Relaxed structures: TaS2

In a sheet of TaS2, a fraction x of the Ta atoms was replaced by Nb. Every composition used one cell of 12 atoms with 4 of these sites, and the atoms and the in-plane lattice relaxed.

A sheet of Ta3NbS8, relaxed in r2SCAN:
12
Lattice="6.6877 0 0 -3.3438 5.7917 0 0 0 16.1493" pbc="T T F"
S 1.666 0.962 6.511
S 5.022 0.962 6.511
S 3.344 3.868 6.511
S 0 3.861 6.573
Nb 0 0 8.075
Ta 3.344 0.069 8.075
Ta 1.732 2.861 8.075
Ta 4.956 2.861 8.075
S 1.666 0.962 9.638
S 5.022 0.962 9.638
S 0 3.861 9.577
S 3.344 3.868 9.638

A sheet of TaNbS4, relaxed in r2SCAN:
12
Lattice="6.6993 0.0117 0 -3.3396 5.7843 0 0 0 16.1493" pbc="T T F"
S 1.674 0.967 6.502
S 5.025 0.973 6.548
S 0.005 3.859 6.502
S 3.355 3.865 6.548
Ta 0.046 0.026 8.075
Ta -1.624 2.919 8.075
Nb 1.641 2.875 8.075
Nb -0.029 5.768 8.075
S 1.674 0.967 9.647
S 5.025 0.973 9.601
S 0.005 3.859 9.647
S 3.355 3.865 9.601

A sheet of TaNb3S8, relaxed in r2SCAN:
12
Lattice="6.7042 0 0 -3.3521 5.806 0 0 0 16.1493" pbc="T T F"
S 1.676 0.966 6.543
S 5.028 0.968 6.475
S -0.002 3.872 6.543
S 3.354 3.872 6.543
Nb 3.416 0.037 8.075
Nb 6.641 0.037 8.075
Nb 5.028 2.83 8.075
Ta 1.676 2.903 8.075
S 1.676 0.966 9.606
S -0.002 3.872 9.606
S 3.354 3.872 9.606
S 5.028 0.968 9.674

A sheet of NbS2, relaxed in r2SCAN:
12
Lattice="6.7063 0 0 -3.3532 5.8079 0 0 0 16.1493" pbc="T T F"
S 1.677 0.968 6.524
S 5.03 0.968 6.524
S 0 3.872 6.524
S 3.353 3.872 6.524
Nb 0 0 8.075
Nb 3.353 0 8.075
Nb -1.677 2.904 8.075
Nb 1.677 2.904 8.075
S 1.677 0.968 9.625
S 5.03 0.968 9.625
S 0 3.872 9.625
S 3.353 3.872 9.625
